Relaxed structures: CdZnO2

In CdZnO2, a fraction x of the Cd atoms was replaced by Mg. Every composition used one cell of 8 atoms with 2 of these sites, and the atoms and the lattice relaxed.

CdZnO2 (P-4m2), relaxed in WC (SIESTA):
{"group": "P-4m2", "cell": {"a": 3.372, "c": 4.91}, "sites": [["Cd", "1c", 0.5, 0.5, 0.5], ["O", "2g", 0, 0.5, 0.7842], ["Zn", "1a", 0, 0, 0]]}

MgCdZn2O4 (I-42m), relaxed in WC (SIESTA):
{"group": "I-42m", "cell": {"a": 4.725, "c": 9.258}, "sites": [["Cd", "2b", 0, 0, 0.5], ["Mg", "2a", 0, 0, 0], ["O", "8i", 0.2306, 0.2306, 0.1337], ["Zn", "4d", 0, 0.5, 0.25]]}

MgZnO2 (P-4m2), relaxed in WC (SIESTA):
{"group": "P-4m2", "cell": {"a": 3.265, "c": 4.504}, "sites": [["Mg", "1c", 0.5, 0.5, 0.5], ["O", "2g", 0, 0.5, 0.7485], ["Zn", "1a", 0, 0, 0]]}
